RhCo2Pt (I-4m2)

The starting structure is a calculated one from the Alexandria database (agm003176561).

r2SCAN: meta-GGA DFT (our DFT code), gave the structure
HSE06: hybrid DFT (our DFT code), at the r2SCAN geometry
PBEsol: plane-wave DFT (our DFT code), relaxed for itself
SevenNet-0: machine-learned potential, relaxed for itself

Computing times, on virtual CPUs of a shared AMD EPYC server
Method | k-points | One run
r2SCAN (our DFT code) | 14×14×14 | 1.8 min on 2 CPUs
r2SCAN (VASP) | 14×14×14 | not given
PBEsol (our DFT code) | 14×14×14 | 1.7 min on 1 CPU
r2SCAN-L (VASP) | 14×14×14 | not given
r2SCAN+rVV10 (our DFT code) | 14×14×14 | 96 s on 1 CPU
HSE06 (our DFT code) | 13×13×13 | 77 s on 16 CPUs
HISS (our DFT code) | 13×13×13 | 87 s on 16 CPUs
SevenNet-0 | n/a | under 1 s on 1 CPU
PBEsol+DMFT (w2dynamics) | 10×10×10 | not given
One run is the wall time to compute the 4-atom cell from scratch, at fixed geometry with those k-points, plus any analysis of its bands, orbitals and charges, which differs between methods. DMFT's k-points and times are for primitive cells, which can have fewer atoms, and one run covers its bands and all the iterations of its loop.

r2SCAN tends to overstate a metal's moments. HSE06 tends to make a metal's bands too wide and its moments too large, so a GGA is often nearer to measurement. The density of states is a broadened average over interpolated bands, and can be 20% or more from the value at the Fermi level itself. Bulk RhCo2Pt was computed with parallel spins. At its relaxed geometry under PBEsol, the lower of two antiparallel starts ends about 55 meV per magnetic atom higher, and no other order was tried.

{"space_group": "I-4m2 (No. 119)", "abc_angstrom": [3.723, 3.723, 7.512], "angles": [90, 90, 90], "sites": [["Co", "2a", 0, 0, 0], ["Co", "2d", 0.5, 0, 0.25], ["Rh", "2b", 0, 0, 0.5], ["Pt", "2c", 0, 0.5, 0.25]]}

Formation energy (eV/atom): r2SCAN gives −0.066, PBEsol gives 0.014, SevenNet-0 gives −0.049
Spin moment per atom (μB): r2SCAN gives 1.33, HSE06 gives 1.38, PBEsol gives 1.10
Volume per atom (Å³): r2SCAN gives 13.02, PBEsol gives 12.58, SevenNet-0 gives 13.06
Bulk modulus (GPa): PBEsol gives 231, SevenNet-0 gives 232
Density of states at E_F (states/eV per atom): r2SCAN gives 0.77, HSE06 gives 0.46, PBEsol gives 1.49
Shear modulus (GPa): PBEsol gives 106, SevenNet-0 gives 56

It has no band gap in r2SCAN, and the states at the Fermi level are mainly Co d and Rh d. It has none in HSE06 or HISS either. Dynamical mean-field theory (PBEsol+DMFT in w2dynamics; U = 7.3 eV and J = 0.88 eV on Co d; U = 4.5 eV and J = 0.67 eV on Rh d) describes the paramagnet at 600 K. Such results depend on U and J. The paramagnet is a metal whose quasiparticles are damped, so its mass enhancement is rough. It has a mass enhancement of 2.5 and unscreened d moments of up to 1.1 μB.

At 0 K, PBEsol finds no imaginary vibration at the zone centre.